Relaxed structures: LuNi2B2C

In LuNi2B2C, every Lu atom was replaced by Y, La or Gd. Each began in the structure of LuNi2B2C, and the atoms and the lattice relaxed within its symmetry.

YNi2B2C (I4/mmm), relaxed in rSCAN (VASP):
{"group": "I4/mmm", "cell": {"a": 3.52, "c": 10.368}, "sites": [["B", "4e", 0, 0, 0.3566], ["C", "2b", 0, 0, 0.5], ["Ni", "4d", 0, 0.5, 0.25], ["Y", "2a", 0, 0, 0]]}

LaNi2B2C (I4/mmm), relaxed in rSCAN (VASP):
{"group": "I4/mmm", "cell": {"a": 3.781, "c": 9.722}, "sites": [["B", "4e", 0, 0, 0.3471], ["C", "2b", 0, 0, 0.5], ["La", "2a", 0, 0, 0], ["Ni", "4d", 0, 0.5, 0.25]]}

GdNi2B2C (I4/mmm), spin-polarized, relaxed in PBE (VASP):
{"group": "I4/mmm", "cell": {"a": 3.593, "c": 10.267}, "sites": [["B", "4e", 0, 0, 0.3544], ["C", "2b", 0, 0, 0.5], ["Gd", "2a", 0, 0, 0], ["Ni", "4d", 0, 0.5, 0.25]]}

GdNi2B2C (I4/mmm), spin-polarized, relaxed in rSCAN (VASP):
{"group": "I4/mmm", "cell": {"a": 3.571, "c": 10.204}, "sites": [["B", "4e", 0, 0, 0.3542], ["C", "2b", 0, 0, 0.5], ["Gd", "2a", 0, 0, 0], ["Ni", "4d", 0, 0.5, 0.25]]}

LaNi2B2C (I4/mmm), held on the lattice of LuNi2B2C, relaxed in PBE (VASP):
{"group": "I4/mmm", "cell": {"a": 3.472, "c": 10.569}, "sites": [["B", "4e", 0, 0, 0.3579], ["C", "2b", 0, 0, 0.5], ["La", "2a", 0, 0, 0], ["Ni", "4d", 0, 0.5, 0.25]]}

LaNi2B2C (I4/mmm), held on the lattice of LuNi2B2C, relaxed in rSCAN (VASP):
{"group": "I4/mmm", "cell": {"a": 3.442, "c": 10.536}, "sites": [["B", "4e", 0, 0, 0.3579], ["C", "2b", 0, 0, 0.5], ["La", "2a", 0, 0, 0], ["Ni", "4d", 0, 0.5, 0.25]]}
